Relaxed structures: Cd3Hg3SeTe5

One point defect at a time was put into Cd3Hg3SeTe5: Cd vacancy (site 3 of 3); Hg vacancy (next to 4 Te). The perfect cell has 24 atoms. Its lattice was held, and the atoms relaxed.

Cd3Hg3SeTe5 (P1), relaxed in r2SCAN (VASP):
24
Lattice="-2.6617 4.6137 7.4902 2.6617 4.6137 -7.4902 -9.284 -2.3069 -7.4788" pbc="T T T"
Te -7.552 2.307 -9.643
Cd -4.895 2.307 -8.697
Hg 2.512 4.612 -7.522
Te -4.367 4.614 -7.159
Cd -1.647 4.614 -6.316
Te -8.846 -0.001 -5.957
Te -8.846 4.613 -5.957
Cd -6.163 0 -4.98
Cd -6.163 4.614 -4.98
Te -1.319 2.307 -4.682
Hg -10.589 0.001 -3.746
Hg -10.589 4.614 -3.746
Te -5.747 2.307 -3.387
Te -5.747 6.92 -3.387
Hg -3.066 2.307 -2.422
Hg -3.066 6.921 -2.422
Te -10.214 2.307 -2.152
Cd -7.557 2.307 -1.207
Se -2.678 0 -0.953
Se -2.678 4.614 -0.953
Hg -0.15 4.612 -0.032
Te -7.029 4.614 0.331
Cd -4.309 4.614 1.174
Te -3.98 2.307 2.808

Cd3Hg3SeTe5 (P1), relaxed in PBEsol (VASP):
24
Lattice="-2.6402 4.5691 7.4236 2.6402 4.5691 -7.4236 -9.1986 -2.2845 -7.4087" pbc="T T T"
Te -7.48 2.285 -9.552
Cd -4.845 2.286 -8.625
Hg 2.497 4.568 -7.448
Te -4.326 4.57 -7.097
Cd -1.632 4.568 -6.261
Te -8.765 -0.001 -5.894
Te -8.765 4.568 -5.894
Cd -6.106 0 -4.938
Cd -6.106 4.569 -4.938
Te -1.311 2.284 -4.643
Hg -10.503 0 -3.706
Hg -10.503 4.569 -3.706
Te -5.693 2.284 -3.359
Te -5.693 6.853 -3.359
Hg -3.037 2.285 -2.39
Hg -3.037 6.854 -2.39
Te -10.121 2.285 -2.128
Cd -7.485 2.286 -1.201
Se -2.649 0 -0.947
Se -2.649 4.57 -0.947
Hg -0.144 4.568 -0.025
Te -6.966 4.57 0.327
Cd -4.272 4.568 1.162
Te -3.951 2.284 2.781

Cd3Hg3SeTe5 (P1), relaxed in PBEsol+D3 (SIESTA):
24
Lattice="-2.6233 4.5387 7.3639 2.6233 4.5387 -7.3639 -9.1072 -2.2694 -7.3376" pbc="T T T"
Te -7.419 2.271 -9.467
Cd -4.816 2.27 -8.525
Hg 2.473 4.536 -7.381
Te -4.257 4.539 -7.027
Cd -1.572 4.54 -6.216
Te -8.667 -0.002 -5.846
Te -8.667 4.537 -5.846
Cd -6.028 -0.001 -4.892
Cd -6.028 4.538 -4.892
Te -1.303 2.27 -4.594
Te -1.303 6.809 -4.594
Hg -10.387 0.002 -3.675
Hg -10.387 4.541 -3.675
Te -5.664 2.269 -3.316
Te -5.664 6.808 -3.316
Hg -3.035 2.27 -2.359
Hg -3.035 6.808 -2.359
Te -10.042 2.271 -2.103
Cd -7.44 2.27 -1.161
Se -2.62 0 -0.965
Se -2.62 4.539 -0.965
Hg -0.15 4.536 -0.017
Te -6.88 4.539 0.337
Cd -4.195 4.54 1.148

A neutral Cd vacancy (site 3 of 3) in Cd3Hg3SeTe5 (P1), 24-atom cell, relaxed in r2SCAN (VASP):
23
Lattice="-2.6617 4.6137 7.4902 2.6617 4.6137 -7.4902 -9.284 -2.3069 -7.4788" pbc="T T T"
Hg -7.937 0.134 -11.14
Hg -7.957 4.48 -11.149
Te -7.249 2.313 -9.508
Hg 2.567 4.609 -7.489
Te -4.424 4.447 -7.285
Cd -1.746 4.608 -6.378
Te -8.85 0.025 -5.927
Te -8.846 4.582 -5.928
Cd -6.066 -0.093 -5.007
Cd -6.073 4.7 -5.005
Te -1.305 2.315 -4.677
Te -1.329 6.906 -4.688
Te -5.779 2.305 -3.408
Te -5.926 6.922 -3.237
Hg -3.231 6.957 -2.519
Hg -3.117 2.296 -2.416
Te -10.176 2.307 -2.166
Cd -7.484 2.314 -1.069
Se -2.654 -0.007 -0.95
Se -2.673 4.628 -0.973
Hg -0.107 4.603 -0.193
Te -7.064 4.78 0.219
Cd -4.381 4.611 1.135

A neutral Cd vacancy (site 3 of 3) in Cd3Hg3SeTe5 (P1), 24-atom cell, relaxed in PBEsol (VASP):
23
Lattice="-2.6402 4.5691 7.4236 2.6402 4.5691 -7.4236 -9.1986 -2.2845 -7.4087" pbc="T T T"
Hg -7.887 4.436 -11.051
Hg -7.853 0.132 -11.033
Te -7.135 2.295 -9.412
Hg 2.536 4.565 -7.437
Te -4.403 4.368 -7.246
Cd -1.749 4.566 -6.323
Te -8.761 0.018 -5.868
Te -8.759 4.543 -5.871
Cd -6.003 -0.101 -4.963
Cd -6.014 4.666 -4.961
Te -1.287 2.298 -4.635
Te -1.329 6.838 -4.642
Te -5.734 2.285 -3.38
Te -5.898 6.855 -3.18
Hg -3.204 6.87 -2.472
Hg -3.087 2.283 -2.401
Te -10.078 2.282 -2.143
Cd -7.413 2.29 -1.05
Se -2.634 4.581 -0.958
Se -2.64 -0.006 -0.947
Hg -0.074 4.558 -0.174
Te -7.015 4.768 0.193
Cd -4.355 4.568 1.127

A neutral Cd vacancy (site 3 of 3) in Cd3Hg3SeTe5 (P1), 24-atom cell, relaxed in PBEsol+D3 (SIESTA):
23
Lattice="-2.6233 4.5387 7.3639 2.6233 4.5387 -7.3639 -9.1072 -2.2694 -7.3376" pbc="T T T"
Hg -7.743 0.136 -10.928
Te -6.98 2.286 -9.314
Hg 2.542 4.535 -7.37
Te -4.368 4.271 -7.231
Cd -1.725 4.523 -6.296
Te -8.668 0.024 -5.81
Te -8.655 4.505 -5.818
Cd -5.907 -0.132 -4.923
Cd -5.912 4.665 -4.922
Te -1.274 2.294 -4.567
Te -1.363 6.786 -4.598
Hg 1.278 6.655 -3.625
Te -5.719 2.27 -3.354
Te -5.921 6.809 -3.095
Hg -3.108 2.271 -2.354
Hg -3.22 6.829 -2.407
Te -9.972 2.255 -2.122
Se -2.603 -0.006 -0.955
Cd -7.335 2.278 -0.979
Se -2.599 4.561 -0.965
Hg -0.044 4.525 -0.19
Te -6.957 4.806 0.158
Cd -4.305 4.553 1.112

A neutral Hg vacancy (next to 4 Te) in Cd3Hg3SeTe5 (P1), 24-atom cell, relaxed in r2SCAN (VASP):
23
Lattice="-2.6617 4.6137 7.4902 2.6617 4.6137 -7.4902 -9.284 -2.3069 -7.4788" pbc="T T T"
Hg -7.927 0.01 -11.045
Te -7.584 2.489 -9.762
Cd -4.956 2.302 -8.705
Se 0.007 4.6 -8.439
Te -4.373 4.629 -7.153
Cd -1.618 4.702 -6.274
Te -8.925 4.619 -5.957
Te -9.037 -0.001 -5.775
Cd -6.291 0.001 -5.013
Cd -6.237 4.616 -4.991
Te -1.314 2.308 -4.688
Te -5.745 2.301 -3.396
Te -5.743 6.928 -3.384
Hg -2.974 6.9 -2.6
Hg -3.023 2.309 -2.366
Te -10.273 2.136 -2.285
Cd -7.641 2.305 -1.261
Se -2.647 4.623 -0.939
Hg -0.052 0.129 -0.071
Hg -0.019 4.482 -0.064
Te -7.068 4.593 0.334
Cd -4.301 4.527 1.21
Te -3.687 2.311 2.884

A neutral Hg vacancy (next to 4 Te) in Cd3Hg3SeTe5 (P1), 24-atom cell, relaxed in PBEsol (VASP):
23
Lattice="-2.6402 4.5691 7.4236 2.6402 4.5691 -7.4236 -9.1986 -2.2845 -7.4087" pbc="T T T"
Hg -7.858 0.011 -10.955
Te -7.519 2.49 -9.69
Cd -4.911 2.279 -8.637
Se 0.016 4.559 -8.363
Te -4.326 4.584 -7.088
Cd -1.597 4.673 -6.209
Te -8.839 4.575 -5.899
Te -8.986 -0.001 -5.692
Cd -6.253 -0.004 -4.971
Cd -6.174 4.575 -4.944
Te -1.304 2.285 -4.652
Te -5.697 2.275 -3.365
Te -5.676 6.864 -3.352
Hg -2.931 6.838 -2.553
Hg -3.004 2.287 -2.354
Te -10.193 2.09 -2.285
Cd -7.588 2.278 -1.254
Se -2.619 4.576 -0.93
Hg -0.041 0.124 -0.066
Hg -0.012 4.441 -0.061
Te -7.014 4.545 0.332
Cd -4.271 4.469 1.204
Te -3.606 2.293 2.885

A neutral Hg vacancy (next to 4 Te) in Cd3Hg3SeTe5 (P1), 24-atom cell, relaxed in PBEsol+D3 (SIESTA):
23
Lattice="-2.6233 4.5387 7.3639 2.6233 4.5387 -7.3639 -9.1072 -2.2694 -7.3376" pbc="T T T"
Hg -7.748 0.015 -10.839
Te -7.458 2.54 -9.651
Cd -4.884 2.272 -8.558
Hg -9.076 2.117 -7.397
Te -4.259 4.561 -7.018
Cd -1.533 4.642 -6.161
Te -8.766 4.544 -5.858
Te -8.977 0 -5.574
Cd -6.24 -0.011 -4.921
Cd -6.125 4.554 -4.902
Te -1.292 2.264 -4.6
Te -5.648 2.261 -3.332
Te -5.612 6.822 -3.306
Hg -2.89 6.79 -2.502
Te -10.122 2.014 -2.309
Hg -2.992 2.269 -2.303
Cd -7.547 2.257 -1.247
Se -2.572 -0.023 -0.944
Se -2.572 4.552 -0.931
Hg 0.007 0.146 -0.062
Te -6.972 4.511 0.34
Cd -4.223 4.432 1.18
Te -3.534 2.282 2.877
